Relaxed structures: Ge3Si3N8

In Ge3Si3N8, every Si atom was replaced by Sn or Hf. Each began in the structure of Ge3Si3N8, and the atoms and the lattice relaxed within its symmetry.

Ge3Sn3N8 (Pm), relaxed in LDA (GPAW):
{"group": "Pm", "cell": {"a": 8.127, "b": 3.23, "c": 8.266, "beta": 117.27}, "sites": [["Ge", "1a", 0.3998, 0, 0.244], ["Ge", "1b", 0.1741, 0.5, 0.43], ["Ge", "1b", 0.236, 0.5, 0.8506], ["N", "1a", 0.0337, 0, 0.3759], ["N", "1a", 0.3096, 0, 0.987], ["N", "1a", 0.6257, 0, 0.628], ["N", "1a", 0.6505, 0, 0.3138], ["N", "1b", 0.3135, 0.5, 0.3013], ["N", "1b", 0.3186, 0.5, 0.6774], ["N", "1b", 0.7483, 0.5, 0.0091], ["N", "1b", 0.9839, 0.5, 0.712], ["Sn", "1a", 0.7729, 0, 0.1542], ["Sn", "1a", 0.8469, 0, 0.5764], ["Sn", "1b", 0.5865, 0.5, 0.7402]]}

Ge3Hf3N8 (Pm), relaxed in LDA (GPAW):
{"group": "Pm", "cell": {"a": 8.036, "b": 3.255, "c": 8.155, "beta": 114.36}, "sites": [["Ge", "1a", 0.3996, 0, 0.242], ["Ge", "1b", 0.1815, 0.5, 0.4474], ["Ge", "1b", 0.2216, 0.5, 0.8552], ["Hf", "1a", 0.7925, 0, 0.1545], ["Hf", "1a", 0.8487, 0, 0.5615], ["Hf", "1b", 0.5906, 0.5, 0.7365], ["N", "1a", 0.039, 0, 0.3854], ["N", "1a", 0.2777, 0, 0.9888], ["N", "1a", 0.6357, 0, 0.6265], ["N", "1a", 0.6442, 0, 0.2952], ["N", "1b", 0.3239, 0.5, 0.6898], ["N", "1b", 0.3276, 0.5, 0.3185], ["N", "1b", 0.7381, 0.5, 0.0037], ["N", "1b", 0.9795, 0.5, 0.6951]]}
